Relaxed structures: Sc4AlN5

Films of Sc4AlN5 with (010) faces were cut to different thicknesses. Each has the bulk's composition, and bare surfaces. The in-plane lattice was held at the bulk's, and all atoms relaxed.

The (010) surface of Sc4AlN5 (Immm), 4.4 Å film, relaxed in r2SCAN (VASP):
20
Lattice="15.6045 0 0 0 3.1201 0 0 0 15.2195" pbc="T T F"
N 0 0 6.292
Sc 1.584 1.56 6.35
Sc 14.02 1.56 6.35
N 3.187 0 6.485
N 12.418 0 6.485
Sc 4.791 1.56 6.597
Sc 10.814 1.56 6.597
N 6.401 0 6.735
N 9.204 0 6.735
Al 7.802 1.56 6.934
Al 0 0 8.285
N 1.402 1.56 8.485
N 14.203 1.56 8.485
Sc 3.012 0 8.623
Sc 12.593 0 8.623
N 4.616 1.56 8.734
N 10.989 1.56 8.734
Sc 6.218 0 8.87
Sc 9.386 0 8.87
N 7.802 1.56 8.928

The (010) surface of Sc4AlN5 (Immm), 6.7 Å film, relaxed in r2SCAN (VASP):
30
Lattice="15.6045 0 0 0 3.1201 0 0 0 17.4391" pbc="T T F"
N 3.165 0 6.511
N 6.385 0 6.518
N 9.22 0 6.518
N 12.44 0 6.511
Sc 4.761 1.56 6.49
Sc 10.844 1.56 6.49
N 0 0 6.608
Sc 1.555 1.56 6.56
Sc 14.05 1.56 6.56
Al 7.802 1.56 6.691
Al 0 0 8.72
Sc 3.129 0 8.72
Sc 6.268 0 8.72
Sc 9.337 0 8.72
Sc 12.475 0 8.72
N 1.478 1.56 8.72
N 4.703 1.56 8.72
N 7.802 1.56 8.72
N 10.902 1.56 8.72
N 14.126 1.56 8.72
Al 7.802 1.56 10.748
N 0 0 10.831
N 3.165 0 10.928
N 6.385 0 10.921
N 9.22 0 10.921
N 12.44 0 10.928
Sc 1.555 1.56 10.879
Sc 4.761 1.56 10.949
Sc 10.844 1.56 10.949
Sc 14.05 1.56 10.879

The (010) surface of Sc4AlN5 (Immm), 6.7 Å film, relaxed in PBEsol (VASP):
30
Lattice="15.4995 0 0 0 3.1031 0 0 0 17.4391" pbc="T T F"
N 3.141 0 6.531
N 6.331 0 6.527
N 9.168 0 6.527
N 12.359 0 6.531
Sc 4.726 1.552 6.511
Sc 10.773 1.552 6.511
N 0 0 6.613
Sc 1.546 1.552 6.575
Sc 13.954 1.552 6.575
Al 7.75 1.552 6.696
Al 0 0 8.72
Sc 3.108 0 8.72
Sc 6.226 0 8.72
Sc 9.274 0 8.72
Sc 12.392 0 8.72
N 1.477 1.552 8.72
N 4.675 1.552 8.72
N 7.75 1.552 8.72
N 10.825 1.552 8.72
N 14.022 1.552 8.72
Al 7.75 1.552 10.743
N 0 0 10.826
N 3.141 0 10.908
N 6.331 0 10.912
N 9.168 0 10.912
N 12.359 0 10.908
Sc 1.546 1.552 10.864
Sc 4.726 1.552 10.928
Sc 10.773 1.552 10.928
Sc 13.954 1.552 10.864

The (010) surface of Sc4AlN5 (Immm), 8.9 Å film, relaxed in r2SCAN (VASP):
40
Lattice="15.6045 0 0 0 3.1201 0 0 0 19.6586" pbc="T T F"
N 0 0 6.514
N 3.181 0 6.486
N 12.423 0 6.486
Sc 1.567 1.56 6.479
Sc 4.791 1.56 6.514
Sc 10.814 1.56 6.514
Sc 14.037 1.56 6.479
N 6.4 0 6.591
N 9.205 0 6.591
Al 7.802 1.56 6.771
Al 0 0 8.6
N 1.459 1.56 8.634
N 14.146 1.56 8.634
Sc 3.113 0 8.669
Sc 12.492 0 8.669
N 4.687 1.56 8.715
N 10.917 1.56 8.715
Sc 6.276 0 8.798
Sc 9.328 0 8.798
N 7.802 1.56 8.826
N 0 0 10.833
N 3.115 0 10.943
N 12.49 0 10.943
Sc 1.526 1.56 10.861
Sc 14.079 1.56 10.861
N 6.344 0 11.024
N 9.261 0 11.024
Sc 4.69 1.56 10.99
Sc 10.915 1.56 10.99
Al 7.802 1.56 11.059
Al 0 0 12.887
Sc 3.011 0 13.145
Sc 12.593 0 13.145
N 1.403 1.56 13.068
N 7.802 1.56 13.145
N 14.202 1.56 13.068
Sc 6.235 0 13.179
Sc 9.369 0 13.179
N 4.621 1.56 13.172
N 10.983 1.56 13.172
